Relaxed structures: ThAu2

Hydrostatic pressure was applied to ThAu2. The atoms and the lattice relaxed at each pressure.

ThAu2 (P6/mmm), relaxed in r2SCAN (our DFT code):
{"group": "P6/mmm", "cell": {"a": 4.776, "c": 3.451}, "sites": [["Au", "2d", "1/3", "2/3", 0.5], ["Th", "1a", 0, 0, 0]]}

ThAu2 (P6/mmm), relaxed in AM05 (VASP):
{"group": "P6/mmm", "cell": {"a": 4.741, "c": 3.365}, "sites": [["Au", "2d", "1/3", "2/3", 0.5], ["Th", "1a", 0, 0, 0]]}

ThAu2 (P6/mmm), relaxed in r2SCAN+SOC (our DFT code):
{"group": "P6/mmm", "cell": {"a": 4.743, "c": 3.487}, "sites": [["Au", "2d", "1/3", "2/3", 0.5], ["Th", "1a", 0, 0, 0]]}

ThAu2 (P6/mmm), at 1.5 GPa, relaxed in r2SCAN (our DFT code):
{"group": "P6/mmm", "cell": {"a": 4.765, "c": 3.422}, "sites": [["Au", "2d", "1/3", "2/3", 0.5], ["Th", "1a", 0, 0, 0]]}

ThAu2 (P6/mmm), at 1.5 GPa, relaxed in PBEsol (our DFT code):
{"group": "P6/mmm", "cell": {"a": 4.738, "c": 3.339}, "sites": [["Au", "2d", "1/3", "2/3", 0.5], ["Th", "1a", 0, 0, 0]]}

ThAu2 (P6/mmm), at 1.5 GPa, relaxed in AM05 (VASP):
{"group": "P6/mmm", "cell": {"a": 4.73, "c": 3.338}, "sites": [["Au", "2d", "1/3", "2/3", 0.5], ["Th", "1a", 0, 0, 0]]}

ThAu2 (P6/mmm), at 1.5 GPa, relaxed in r2SCAN+SOC (our DFT code):
{"group": "P6/mmm", "cell": {"a": 4.733, "c": 3.456}, "sites": [["Au", "2d", "1/3", "2/3", 0.5], ["Th", "1a", 0, 0, 0]]}

ThAu2 (P6/mmm), at 3 GPa, relaxed in r2SCAN (our DFT code):
{"group": "P6/mmm", "cell": {"a": 4.755, "c": 3.395}, "sites": [["Au", "2d", "1/3", "2/3", 0.5], ["Th", "1a", 0, 0, 0]]}

ThAu2 (P6/mmm), at 3 GPa, relaxed in AM05 (VASP):
{"group": "P6/mmm", "cell": {"a": 4.72, "c": 3.312}, "sites": [["Au", "2d", "1/3", "2/3", 0.5], ["Th", "1a", 0, 0, 0]]}

ThAu2 (P6/mmm), at 3 GPa, relaxed in r2SCAN+SOC (our DFT code):
{"group": "P6/mmm", "cell": {"a": 4.723, "c": 3.428}, "sites": [["Au", "2d", "1/3", "2/3", 0.5], ["Th", "1a", 0, 0, 0]]}

ThAu2 (P6/mmm), at 4.5 GPa, relaxed in r2SCAN (our DFT code):
{"group": "P6/mmm", "cell": {"a": 4.745, "c": 3.369}, "sites": [["Au", "2d", "1/3", "2/3", 0.5], ["Th", "1a", 0, 0, 0]]}

ThAu2 (P6/mmm), at 4.5 GPa, relaxed in PBEsol (our DFT code):
{"group": "P6/mmm", "cell": {"a": 4.719, "c": 3.289}, "sites": [["Au", "2d", "1/3", "2/3", 0.5], ["Th", "1a", 0, 0, 0]]}

ThAu2 (P6/mmm), at 4.5 GPa, relaxed in AM05 (VASP):
{"group": "P6/mmm", "cell": {"a": 4.711, "c": 3.287}, "sites": [["Au", "2d", "1/3", "2/3", 0.5], ["Th", "1a", 0, 0, 0]]}

ThAu2 (P6/mmm), at 4.5 GPa, relaxed in r2SCAN+SOC (our DFT code):
{"group": "P6/mmm", "cell": {"a": 4.714, "c": 3.402}, "sites": [["Au", "2d", "1/3", "2/3", 0.5], ["Th", "1a", 0, 0, 0]]}

ThAu2 (P6/mmm), at 6 GPa, relaxed in r2SCAN (our DFT code):
{"group": "P6/mmm", "cell": {"a": 4.735, "c": 3.345}, "sites": [["Au", "2d", "1/3", "2/3", 0.5], ["Th", "1a", 0, 0, 0]]}

ThAu2 (P6/mmm), at 6 GPa, relaxed in PBEsol (our DFT code):
{"group": "P6/mmm", "cell": {"a": 4.71, "c": 3.265}, "sites": [["Au", "2d", "1/3", "2/3", 0.5], ["Th", "1a", 0, 0, 0]]}

ThAu2 (P6/mmm), at 6 GPa, relaxed in AM05 (VASP):
{"group": "P6/mmm", "cell": {"a": 4.703, "c": 3.263}, "sites": [["Au", "2d", "1/3", "2/3", 0.5], ["Th", "1a", 0, 0, 0]]}

ThAu2 (P6/mmm), at 6 GPa, relaxed in r2SCAN+SOC (our DFT code):
{"group": "P6/mmm", "cell": {"a": 4.705, "c": 3.377}, "sites": [["Au", "2d", "1/3", "2/3", 0.5], ["Th", "1a", 0, 0, 0]]}
